Relaxed structures: Fe3Pt

Biaxial strain was applied to Fe3Pt in the (001) plane. Positive strain is tensile. The atoms and the rest of the lattice relaxed, so that the only stress is the imposed one.

Fe3Pt (Pm-3m), -1% biaxial strain in the (001) plane, spin-polarized, relaxed in PBE (VASP):
{"group": "P4/mmm", "cell": {"a": 3.695, "c": 3.798}, "sites": [["Fe", "1b", 0, 0, 0.5], ["Fe", "2f", 0, 0.5, 0], ["Pt", "1d", 0.5, 0.5, 0.5]]}

Fe3Pt (Pm-3m), -1% biaxial strain in the (001) plane, spin-polarized, relaxed in r2SCAN (VASP):
{"group": "P4/mmm", "cell": {"a": 3.71, "c": 3.843}, "sites": [["Fe", "1b", 0, 0, 0.5], ["Fe", "2f", 0, 0.5, 0], ["Pt", "1d", 0.5, 0.5, 0.5]]}

Fe3Pt (Pm-3m), +1% biaxial strain in the (001) plane, spin-polarized, relaxed in PBE (VASP):
{"group": "P4/mmm", "cell": {"a": 3.77, "c": 3.662}, "sites": [["Fe", "1b", 0, 0, 0.5], ["Fe", "2f", 0, 0.5, 0], ["Pt", "1d", 0.5, 0.5, 0.5]]}

Fe3Pt (Pm-3m), +1% biaxial strain in the (001) plane, spin-polarized, relaxed in r2SCAN (VASP):
{"group": "P4/mmm", "cell": {"a": 3.785, "c": 3.607}, "sites": [["Fe", "1b", 0, 0, 0.5], ["Fe", "2f", 0, 0.5, 0], ["Pt", "1d", 0.5, 0.5, 0.5]]}

Fe3Pt (Pm-3m), +2% biaxial strain in the (001) plane, spin-polarized, relaxed in PBE (VASP):
{"group": "P4/mmm", "cell": {"a": 3.807, "c": 3.597}, "sites": [["Fe", "1b", 0, 0, 0.5], ["Fe", "2f", 0, 0.5, 0], ["Pt", "1d", 0.5, 0.5, 0.5]]}

Fe3Pt (Pm-3m), +2% biaxial strain in the (001) plane, spin-polarized, relaxed in r2SCAN (VASP):
{"group": "P4/mmm", "cell": {"a": 3.822, "c": 3.541}, "sites": [["Fe", "1b", 0, 0, 0.5], ["Fe", "2f", 0, 0.5, 0], ["Pt", "1d", 0.5, 0.5, 0.5]]}

Fe3Pt (Pm-3m), +2% biaxial strain in the (001) plane, other dimensions held, spin-polarized, relaxed in PBE (VASP):
{"group": "P4/mmm", "cell": {"a": 3.807, "c": 3.732}, "sites": [["Fe", "1b", 0, 0, 0.5], ["Fe", "2f", 0, 0.5, 0], ["Pt", "1d", 0.5, 0.5, 0.5]]}

Fe3Pt (Pm-3m), +2% biaxial strain in the (001) plane, other dimensions held, spin-polarized, relaxed in r2SCAN (VASP):
{"group": "P4/mmm", "cell": {"a": 3.822, "c": 3.747}, "sites": [["Fe", "1b", 0, 0, 0.5], ["Fe", "2f", 0, 0.5, 0], ["Pt", "1d", 0.5, 0.5, 0.5]]}
